Relaxed structures: Ba2Mn2OSe2F2

Films of Ba2Mn2OSe2F2 with (100) faces were cut to different thicknesses. Each has the bulk's composition, and bare surfaces. Indices refer to the conventional cell of the ordered crystal (I4/mmm). The in-plane lattice was held at the bulk's, and all atoms relaxed.

Ba2Mn2OSe2F2 (I4/mmm), spin-polarized, relaxed in PBEsol (Quantum ESPRESSO):
{"group": "I4/mmm", "cell": {"a": 4.225, "c": 19.408}, "sites": [["Ba", "4e", 0, 0, 0.1703], ["F", "4d", 0, 0.5, 0.25], ["Mn", "4c", 0, 0.5, 0], ["O", "2a", 0, 0, 0], ["Se", "4e", 0, 0, 0.4082]]}

The (100) surface of Ba2Mn2OSe2F2 (I4/mmm), 4.2 Å film, spin-polarized, relaxed in PBEsol (Quantum ESPRESSO):
18
Lattice="19.4118 0 0 0 4.2239 0 0 0 15.1186" pbc="T T F"
Mn 0 0 5.16
Se 1.743 2.112 5.178
Se 17.669 2.112 5.178
F 5.644 0 6.862
F 13.768 0 6.862
Mn 0 2.112 7.055
Ba 3.048 0 7.244
Ba 16.364 0 7.244
O 0 0 7.256
Ba 6.658 2.112 7.874
O 9.706 2.112 7.863
Ba 12.754 2.112 7.874
Mn 9.706 0 8.064
F 4.062 2.112 8.256
F 15.35 2.112 8.256
Se 7.963 0 9.941
Se 11.449 0 9.941
Mn 9.706 2.112 9.958

The (100) surface of Ba2Mn2OSe2F2 (I4/mmm), 6.4 Å film, spin-polarized, relaxed in PBEsol (Quantum ESPRESSO):
27
Lattice="19.4118 0 0 0 4.2239 0 0 0 17.2372" pbc="T T F"
F 5.257 0 6.389
F 14.154 0 6.389
Ba 6.561 2.112 6.548
Ba 12.851 2.112 6.548
Mn 0 0 6.62
Se 1.644 2.112 6.662
O 9.706 2.112 6.702
Se 17.768 2.112 6.662
Mn 9.706 0 6.898
O 0 0 8.619
Ba 3.363 0 8.619
Se 7.864 0 8.619
Se 11.548 0 8.619
Ba 16.048 0 8.619
Mn 0 2.112 8.619
F 5.02 2.112 8.619
Mn 9.706 2.112 8.619
F 14.391 2.112 8.619
Mn 9.706 0 10.34
O 9.706 2.112 10.535
Mn 0 0 10.617
Se 1.644 2.112 10.576
Se 17.768 2.112 10.576
Ba 6.561 2.112 10.689
Ba 12.851 2.112 10.689
F 5.257 0 10.849
F 14.154 0 10.849

The (100) surface of Ba2Mn2OSe2F2 (I4/mmm), 8.5 Å film, spin-polarized, relaxed in PBEsol (Quantum ESPRESSO):
36
Lattice="19.4118 0 0 0 4.2239 0 0 0 19.3559" pbc="T T F"
F 5.518 0 6.411
F 13.894 0 6.411
Mn 0 0 6.455
Se 1.69 2.112 6.455
Se 17.722 2.112 6.455
Ba 6.83 2.112 6.793
Ba 12.582 2.112 6.793
O 9.706 2.112 7.066
Mn 9.706 0 7.345
Ba 3.49 0 8.244
Ba 15.922 0 8.244
Mn 0 2.112 8.418
O 0 0 8.486
F 5.038 2.112 8.589
F 14.374 2.112 8.589
Se 7.883 0 9.026
Se 11.529 0 9.026
Mn 9.706 2.112 9.002
Se 1.823 2.112 10.33
Se 17.589 2.112 10.33
Mn 0 0 10.353
F 4.668 0 10.767
F 14.744 0 10.767
Mn 9.706 0 10.938
O 9.706 2.112 10.87
Ba 6.216 2.112 11.111
Ba 13.196 2.112 11.111
Mn 0 2.112 12.011
O 0 0 12.29
Ba 2.876 0 12.563
Ba 16.536 0 12.563
Se 8.016 0 12.901
Se 11.396 0 12.901
F 4.188 2.112 12.945
Mn 9.706 2.112 12.901
F 15.224 2.112 12.945
